Relaxed structures: HfZrSe2Te2

Biaxial strain was applied to HfZrSe2Te2 in the (100) plane. Positive strain is tensile. Indices refer to the conventional cell of the ordered crystal (C2/m). The atoms and the rest of the lattice relaxed, so that the only stress is the imposed one.

HfZrSe2Te2 (C2/m), relaxed in r2SCAN+D3(BJ):
{"group": "C2/m", "cell": {"a": 14.629, "b": 3.872, "c": 6.695, "beta": 115.29}, "sites": [["Hf", "2a", 0, 0, 0], ["Se", "4i", 0.1136, 0, 0.7766], ["Te", "4i", 0.1374, 0.5, 0.291], ["Zr", "2d", 0, 0.5, 0.5]]}

HfZrSe2Te2 (C2/m), relaxed in r2SCAN+rVV10:
{"group": "C2/m", "cell": {"a": 14.649, "b": 3.874, "c": 6.699, "beta": 115.31}, "sites": [["Hf", "2a", 0, 0, 0], ["Se", "4i", 0.1135, 0, 0.7768], ["Te", "4i", 0.1373, 0.5, 0.2911], ["Zr", "2d", 0, 0.5, 0.5]]}

HfZrSe2Te2 (C2/m), -0.8% biaxial strain in the (100) plane, relaxed in r2SCAN+D3(BJ):
{"group": "C2/m", "cell": {"a": 14.648, "b": 3.841, "c": 6.642, "beta": 115.02}, "sites": [["Hf", "2a", 0, 0, 0], ["Se", "4i", 0.1143, 0, 0.777], ["Te", "4i", 0.138, 0.5, 0.2915], ["Zr", "2d", 0, 0.5, 0.5]]}

HfZrSe2Te2 (C2/m), -0.8% biaxial strain in the (100) plane, relaxed in rVV10:
{"group": "C2/m", "cell": {"a": 14.67, "b": 3.87, "c": 6.701, "beta": 114.91}, "sites": [["Hf", "2a", 0, 0, 0], ["Se", "4i", 0.1166, 0, 0.7779], ["Te", "4i", 0.1405, 0.5, 0.2925], ["Zr", "2d", 0, 0.5, 0.5]]}

HfZrSe2Te2 (C2/m), -0.8% biaxial strain in the (100) plane, relaxed in r2SCAN+rVV10:
{"group": "C2/m", "cell": {"a": 14.668, "b": 3.843, "c": 6.645, "beta": 115.02}, "sites": [["Hf", "2a", 0, 0, 0], ["Se", "4i", 0.1142, 0, 0.7772], ["Te", "4i", 0.1379, 0.5, 0.2915], ["Zr", "2d", 0, 0.5, 0.5]]}

HfZrSe2Te2 (C2/m), -0.8% biaxial strain in the (100) plane, relaxed in HSE06+D3(BJ):
{"group": "C2/m", "cell": {"a": 14.083, "b": 3.769, "c": 6.509, "beta": 115.92}, "sites": [["Hf", "2a", 0, 0, 0], ["Se", "4i", 0.1219, 0, 0.7848], ["Te", "4i", 0.1449, 0.5, 0.3003], ["Zr", "2d", 0, 0.5, 0.5]]}

HfZrSe2Te2 (C2/m), -1.6% biaxial strain in the (100) plane, relaxed in r2SCAN+D3(BJ):
{"group": "C2/m", "cell": {"a": 14.666, "b": 3.81, "c": 6.588, "beta": 114.72}, "sites": [["Hf", "2a", 0, 0, 0], ["Se", "4i", 0.1149, 0, 0.7774], ["Te", "4i", 0.1385, 0.5, 0.2918], ["Zr", "2d", 0, 0.5, 0.5]]}

HfZrSe2Te2 (C2/m), -1.6% biaxial strain in the (100) plane, relaxed in rVV10:
{"group": "C2/m", "cell": {"a": 14.701, "b": 3.839, "c": 6.647, "beta": 114.56}, "sites": [["Hf", "2a", 0, 0, 0], ["Se", "4i", 0.1172, 0, 0.778], ["Te", "4i", 0.1408, 0.5, 0.2925], ["Zr", "2d", 0, 0.5, 0.5]]}

HfZrSe2Te2 (C2/m), -1.6% biaxial strain in the (100) plane, relaxed in r2SCAN+rVV10:
{"group": "C2/m", "cell": {"a": 14.688, "b": 3.812, "c": 6.592, "beta": 114.73}, "sites": [["Hf", "2a", 0, 0, 0], ["Se", "4i", 0.1149, 0, 0.7775], ["Te", "4i", 0.1384, 0.5, 0.2919], ["Zr", "2d", 0, 0.5, 0.5]]}

HfZrSe2Te2 (C2/m), -1.6% biaxial strain in the (100) plane, relaxed in HSE06+D3(BJ):
{"group": "C2/m", "cell": {"a": 14.098, "b": 3.738, "c": 6.456, "beta": 115.63}, "sites": [["Hf", "2a", 0, 0, 0], ["Se", "4i", 0.1226, 0, 0.7853], ["Te", "4i", 0.1454, 0.5, 0.3006], ["Zr", "2d", 0, 0.5, 0.5]]}

HfZrSe2Te2 (C2/m), -2.4% biaxial strain in the (100) plane, relaxed in r2SCAN+D3(BJ):
{"group": "C2/m", "cell": {"a": 14.683, "b": 3.779, "c": 6.534, "beta": 114.42}, "sites": [["Hf", "2a", 0, 0, 0], ["Se", "4i", 0.1156, 0, 0.7777], ["Te", "4i", 0.139, 0.5, 0.2921], ["Zr", "2d", 0, 0.5, 0.5]]}

HfZrSe2Te2 (C2/m), -2.4% biaxial strain in the (100) plane, relaxed in rVV10:
{"group": "C2/m", "cell": {"a": 14.734, "b": 3.808, "c": 6.593, "beta": 114.2}, "sites": [["Hf", "2a", 0, 0, 0], ["Se", "4i", 0.1177, 0, 0.778], ["Te", "4i", 0.1412, 0.5, 0.2926], ["Zr", "2d", 0, 0.5, 0.5]]}

HfZrSe2Te2 (C2/m), -2.4% biaxial strain in the (100) plane, relaxed in r2SCAN+rVV10:
{"group": "C2/m", "cell": {"a": 14.708, "b": 3.781, "c": 6.538, "beta": 114.43}, "sites": [["Hf", "2a", 0, 0, 0], ["Se", "4i", 0.1155, 0, 0.7778], ["Te", "4i", 0.1389, 0.5, 0.2922], ["Zr", "2d", 0, 0.5, 0.5]]}

HfZrSe2Te2 (C2/m), -2.4% biaxial strain in the (100) plane, relaxed in HSE06+D3(BJ):
{"group": "C2/m", "cell": {"a": 14.113, "b": 3.708, "c": 6.404, "beta": 115.32}, "sites": [["Hf", "2a", 0, 0, 0], ["Se", "4i", 0.1233, 0, 0.7856], ["Te", "4i", 0.146, 0.5, 0.3008], ["Zr", "2d", 0, 0.5, 0.5]]}

HfZrSe2Te2 (C2/m), -2.4% biaxial strain in the (100) plane, other dimensions held, relaxed in r2SCAN+D3(BJ):
{"group": "C2/m", "cell": {"a": 14.566, "b": 3.779, "c": 6.534, "beta": 114.8}, "sites": [["Hf", "2a", 0, 0, 0], ["Se", "4i", 0.1168, 0, 0.7796], ["Te", "4i", 0.1402, 0.5, 0.2939], ["Zr", "2d", 0, 0.5, 0.5]]}

HfZrSe2Te2 (C2/m), -2.4% biaxial strain in the (100) plane, other dimensions held, relaxed in rVV10:
{"group": "C2/m", "cell": {"a": 14.576, "b": 3.808, "c": 6.593, "beta": 114.74}, "sites": [["Hf", "2a", 0, 0, 0], ["Se", "4i", 0.1194, 0, 0.7806], ["Te", "4i", 0.1426, 0.5, 0.2949], ["Zr", "2d", 0, 0.5, 0.5]]}

HfZrSe2Te2 (C2/m), -2.4% biaxial strain in the (100) plane, other dimensions held, relaxed in r2SCAN+rVV10:
{"group": "C2/m", "cell": {"a": 14.584, "b": 3.781, "c": 6.538, "beta": 114.8}, "sites": [["Hf", "2a", 0, 0, 0], ["Se", "4i", 0.1168, 0, 0.7796], ["Te", "4i", 0.1401, 0.5, 0.2939], ["Zr", "2d", 0, 0.5, 0.5]]}

HfZrSe2Te2 (C2/m), -2.4% biaxial strain in the (100) plane, other dimensions held, relaxed in HSE06+D3(BJ):
{"group": "C2/m", "cell": {"a": 14.01, "b": 3.708, "c": 6.404, "beta": 115.62}, "sites": [["Hf", "2a", 0, 0, 0], ["Se", "4i", 0.1243, 0, 0.787], ["Te", "4i", 0.1469, 0.5, 0.3021], ["Zr", "2d", 0, 0.5, 0.5]]}
